Computed properties of Cd4MgSe2Te3 (R3m)

Cd4MgSe2Te3 was modelled from Cd4ZnSe2Te3 (R3m; itself made from CdTe by substitution) by replacing Zn by Mg.

How was it computed?
The geometry is from r2SCAN (our DFT code, 500 eV cutoff) under symmetry constraints. Single-point runs followed with the hybrid HSE06 (our DFT code).

Computing times, on virtual CPUs of a shared AMD EPYC server
Method | k-points | One run
r2SCAN (our DFT code) | 7×7×7 | 2.8 min on 2 CPUs
HSE06 (our DFT code) | 4×4×4 | 87 s on 4 CPUs
One run is the wall time to compute the 10-atom cell from scratch, at fixed geometry with those k-points, plus any analysis of its bands, orbitals and charges, which differs between methods.

Spin-orbit coupling is left out of the properties listed below, though the crystal holds Te. For the thermal conductivity, force constants were fitted to randomly displaced supercells, with k-meshes of their own, for the phonons' Boltzmann equation with three-phonon, four-phonon and isotope scattering. The crystal is perfect, ordered and at its 0 K volume, and conduction and scattering by electrons are left out. With r2SCAN or PBEsol, half of about 90 measured crystals came within a fifth and nine in ten within a factor of 2, not counting the softest and most anharmonic, for which no value is given. A random alloy can conduct several times less than an ordered one, and tens of times less if its masses differ widely. A learned potential lacks long-range dipole forces, and is typically 10 to 25% from DFT.

What does the calculation predict?
Property | r2SCAN | HSE06
Band gap (eV) | 0.77 | 1.14
Formation energy (eV/atom) | −0.737 | n/a
Volume per atom (Å³) | 32.24 | n/a
Mean lattice thermal conductivity at 300 K (W/(m K)) | 3.89 | n/a

In r2SCAN the gap is direct; the valence edge is mainly Te p; the conduction edge is mainly Cd s. OptB88-vdW in the program VASP disagrees on the band gap, giving 0.20 eV. PBEsol in our DFT code disagrees on the band gap, giving 0.26 eV.

What is known of its stability?
At 0 K, r2SCAN finds no imaginary vibration at the zone centre.

Where are the atoms?
The crystal is trigonal, R3m (No. 160, hexagonal axes), with a = 4.505 Å, c = 55.030 Å. Its sites are Mg 3a (0, 0, 0.2017); Se 3a (0, 0, 0.4517), 3a (0, 0, 0.2484); Cd 3a (0, 0, 0.9999), 3a (0, 0, 0.4035), 3a (0, 0, 0.7993), 3a (0, 0, 0.5960); Te 3a (0, 0, 0.0512), 3a (0, 0, 0.8508), 3a (0, 0, 0.6475).